Relaxed structures: TiSiO4

Films of TiSiO4 with (001) faces were cut to different thicknesses. Each has the bulk's composition, and bare surfaces. Indices refer to the conventional cell of the ordered crystal (P21). On the hexagonal axes of the simpler crystal in which O and Si aren't told apart, (001) is of the type {10-10}. The in-plane lattice was held at the bulk's, and all atoms relaxed.

The (001) surface of TiSiO4 (P21), 4.8 Å film, relaxed in PBEsol:
12
Lattice="5.5884 0 0 0 9.1113 0 0 0 17.6573" pbc="T T F"
O 2.82 4.416 6.769
Ti 2.78 8.491 7.996
Si 2.812 5.069 8.159
O 2.796 6.758 8.175
O 1.286 0.148 8.49
O 4.26 0.173 8.49
O 1.508 4.704 9.167
O 4.123 4.729 9.167
Si 5.57 0.514 9.498
O 5.586 2.203 9.482
Ti 0.014 3.935 9.662
O 5.562 8.972 10.888
